Orthorhombic Hg4MgS4Te from first principles

Hg4MgS4Te was derived from Cd4ZnS4Te (Imm2; itself made from Cd5S4Te by substitution) by replacing Cd by Hg, then replacing Zn by Mg.

Method
We optimised the atoms and lattice with plane-wave r2SCAN, keeping the symmetry. For comparison we relaxed it with the hybrid HSE06 and PBEsol.

Computing times, on virtual CPUs of a shared AMD EPYC server
Method | k-points | One run
r2SCAN | 8×8×8 | 4.2 min on 2 CPUs
PBEsol | 8×8×8 | 3.2 min on 1 CPU
r2SCAN+SOC | 8×8×8 | 5.5 min on 6 CPUs
HSE06 | 8×8×8 | 2.4 min on 16 CPUs
HISS | 4×4×4 | 2.2 min on 2 CPUs
One run is the wall time to compute the 10-atom cell from scratch, at fixed geometry with those k-points, plus any analysis of its bands, orbitals and charges, which differs between methods. Semilocal runs correct the energies, forces and stresses of HISS for a coarse k-mesh, and a single run's time leaves them out.

Spin-orbit coupling is left out of the properties listed below, though the crystal holds Hg and Te. The formation energy's elemental references include the S8 molecule.

Structure
The crystal is orthorhombic (Imm2). Its primitive cell in fractional coordinates:
a, b, c = 4.275, 4.273, 15.091 Å; α, β, γ = 98.14°, 81.86°, 90°
S 0.6422 0.8578 0.7157
S 0.0448 0.4552 0.9104
S 0.4473 0.0527 0.1053
S 0.8633 0.6367 0.2734
Mg 0.4054 0.5946 0.1891
Hg 0.8137 0.1863 0.3726
Hg 0.1914 0.8086 0.6173
Hg 0.5933 0.4067 0.8134
Hg 0.9961 0.0039 0.0079
Te 0.2525 0.2475 0.4949

Mg has 4 S at 2.47 Å.

Properties
Band gap (eV): r2SCAN gives 0.00, HSE06 gives 0.36, PBEsol gives 0.00
Formation energy (eV/atom): r2SCAN gives −0.485, HSE06 gives −0.494, PBEsol gives −0.411
Volume per atom (Å³): r2SCAN gives 27.01, HSE06 gives 26.94, PBEsol gives 26.39
Bulk modulus (GPa): PBEsol gives 55
Harmonic-mean electron mass (m_e): HSE06 gives 0.065
Shear modulus (GPa): PBEsol gives 14

It has no band gap in r2SCAN. The hybrid HISS in a DFT program disagrees on the band gap, giving 0.72 eV.

Stability
At 0 K, r2SCAN finds no imaginary vibration at the zone centre.